Relaxed structures: RuNiCu2

In RuNiCu2, every Cu atom was replaced by Co or Ag. Each began in the structure of RuNiCu2, and the atoms and the lattice relaxed within its symmetry.

RuNiCu2 (R3m), relaxed in PBE (VASP):
{"group": "R3m", "cell": {"a": 2.607, "c": 25.172}, "sites": [["Cu", "3a", 0, 0, 0.2486], ["Cu", "3a", 0, 0, 0.998], ["Ni", "3a", 0, 0, 0.5005], ["Ru", "3a", 0, 0, 0.7528]]}

RuNiAg2 (R3m), held on the lattice of RuNiCu2, relaxed in PBE (VASP):
{"group": "R3m", "cell": {"a": 2.607, "c": 25.172}, "sites": [["Ag", "3a", 0, 0, 0.001], ["Ag", "3a", 0, 0, 0.2449], ["Ni", "3a", 0, 0, 0.4975], ["Ru", "3a", 0, 0, 0.7567]]}
